Relaxed structures: Ge9Si

One point defect at a time was put into Ge9Si: Li interstitial; H interstitial. The perfect cell has 30 atoms. Its lattice was held, and the atoms relaxed.

Ge9Si (Cm), relaxed in PBEsol (GPAW):
{"group": "Cm", "cell": {"a": 6.926, "b": 20.004, "c": 4.009, "beta": 125.37}, "sites": [["Ge", "2a", 0.491, 0.5, 0.9909], ["Ge", "4b", 0.0017, 0.2, 0.0017], ["Ge", "4b", 0.002, 0.402, 0.0019], ["Ge", "4b", 0.2502, 0.0991, 0.2502], ["Ge", "4b", 0.2507, 0.3009, 0.2508], ["Si", "2a", 0.25, 0.5, 0.25]]}

A neutral Li interstitial in Ge9Si (Cm), 30-atom cell, relaxed in PBEsol (GPAW):
31
Lattice="-4.0088 0 -5.6479 -8.0176 0 5.6479 -2.0044 10.002 -2.8239" pbc="T T T"
Ge -6.01 10 -8.412
Ge -7.997 8.047 -5.674
Ge -4.084 4.001 -5.606
Ge -10.017 8.084 -4.288
Ge -6.07 3.98 -4.191
Ge -6.011 8.02 -4.242
Ge -10.018 6.089 -2.878
Ge -6.007 1.94 -2.83
Ge -6.008 6.015 -2.83
Ge -5.996 9.996 -2.781
Si -8.013 9.952 -1.456
Ge -8.003 1.97 -1.405
Ge -4.007 1.97 -1.416
Li -10.03 3.985 -1.43
Ge -12.04 6.028 -1.414
Ge -8.007 6.029 -1.409
Ge -4.005 6.026 -1.419
Si -12.035 9.994 -1.407
Ge -7.956 4.002 0.045
Ge -3.99 3.999 -0.042
Ge -12.024 8.043 -0.007
Ge -8.04 8.041 -0.006
Ge -8.034 0.004 0.065
Si -2.002 -0.001 1.405
Ge -10.03 3.98 1.424
Ge -5.95 3.983 1.424
Ge -10.033 8.028 1.418
Ge -10.028 1.95 2.805
Ge -6.012 1.879 2.779
Ge -10.024 6.006 2.805
Ge -8.037 1.97 4.238

A neutral H interstitial in Ge9Si (Cm), 30-atom cell, spin-polarized, relaxed in PBEsol (GPAW):
31
Lattice="-4.0088 0 -5.6479 -8.0176 0 5.6479 -2.0044 10.002 -2.8239" pbc="T T T"
Ge -4.017 0 -5.572
Ge -4.052 4.023 -5.609
Ge -8.059 8.034 -5.637
Ge -6.011 7.95 -4.286
Si -5.963 0 -4.185
Ge -6.053 4.001 -4.194
Ge -10.06 8.012 -4.21
Ge -6.055 1.968 -2.814
Ge -10.047 5.981 -2.834
Ge -6.041 6.009 -2.789
Ge -2.048 5.979 -2.785
Ge -4.006 2.052 -1.463
Ge -8.056 1.99 -1.386
Ge -12.044 5.997 -1.415
Ge -8.06 6.033 -1.408
Ge -4.048 6.001 -1.37
Ge -3.625 0 -0.215
Ge -8.126 0 0.05
Ge -8.043 4.021 -0.01
Ge -4.036 3.993 0.035
Ge -12.022 8.019 -0.029
Ge -8.095 7.988 0.078
H -5.079 0 0.743
Si -10.063 0 1.441
Ge -10.04 4.005 1.409
Ge -6.056 3.969 1.416
Ge -10.092 7.996 1.482
Si -6.389 0 1.666
Ge -10.017 1.983 2.794
Ge -6.091 2.014 2.902
Ge -8.087 2.006 4.306
